Relaxed structures: FeCoNi2

In FeCoNi2, every Fe atom was replaced by Cu or Ru. Each began in the structure of FeCoNi2, and the atoms and the lattice relaxed within its symmetry.

RuCoNi2 (R-3m), held on the lattice of FeCoNi2, spin-polarized, relaxed in PBEsol (VASP):
{"group": "R-3m", "cell": {"a": 2.455, "c": 24.28}, "sites": [["Co", "3a", 0, 0, 0], ["Ni", "6c", 0, 0, 0.2529], ["Ru", "3b", 0, 0, 0.5]]}
